Relaxed structures: AlIn3S6

In AlIn3S6, one Al atom in 4 was replaced by Sn or Pb. All runs used one cell of 40 atoms, in which the atoms and the lattice relaxed.

Sn substituting for Al in AlIn3S6 (R3), 1 in 4, spin-polarized, relaxed in PBEsol:
{"group": "R3", "cell": {"a": 12.96, "c": 17.431}, "sites": [["Al", "9b", 0.1665, 0.3339, 0.9854], ["In", "3a", 0, 0, 0.1452], ["In", "3a", 0, 0, 0.3528], ["In", "3a", 0, 0, 0.8644], ["In", "9b", 0.001, 0.5008, 0.1423], ["In", "9b", 0.0055, 0.5021, 0.8586], ["In", "9b", 0.1692, 0.3387, 0.6849], ["S", "9b", 0.0051, 0.1541, 0.7544], ["S", "9b", 0.0166, 0.3453, 0.5854], ["S", "9b", 0.0201, 0.8353, 0.5796], ["S", "9b", 0.0229, 0.6884, 0.0778], ["S", "9b", 0.0253, 0.1875, 0.079], ["S", "9b", 0.1525, 0.6697, 0.5838], ["S", "9b", 0.1614, 0.1462, 0.2506], ["S", "9b", 0.1663, 0.4761, 0.0801], ["Sn", "3a", 0, 0, 0.6516]]}

Pb substituting for Al in AlIn3S6 (R3), 1 in 4, spin-polarized, relaxed in PBEsol:
{"group": "R3", "cell": {"a": 12.995, "c": 17.464}, "sites": [["Al", "9b", 0.1663, 0.3336, 0.9852], ["In", "3a", 0, 0, 0.1458], ["In", "3a", 0, 0, 0.353], ["In", "3a", 0, 0, 0.8639], ["In", "9b", 0.0008, 0.5006, 0.141], ["In", "9b", 0.0079, 0.5032, 0.8582], ["In", "9b", 0.1698, 0.3403, 0.6854], ["Pb", "3a", 0, 0, 0.6468], ["S", "9b", 0.0068, 0.1571, 0.7568], ["S", "9b", 0.0156, 0.3441, 0.5865], ["S", "9b", 0.0212, 0.8269, 0.5785], ["S", "9b", 0.0228, 0.6886, 0.0771], ["S", "9b", 0.026, 0.1871, 0.0791], ["S", "9b", 0.1534, 0.6692, 0.5842], ["S", "9b", 0.1611, 0.145, 0.2507], ["S", "9b", 0.1671, 0.4763, 0.0808]]}
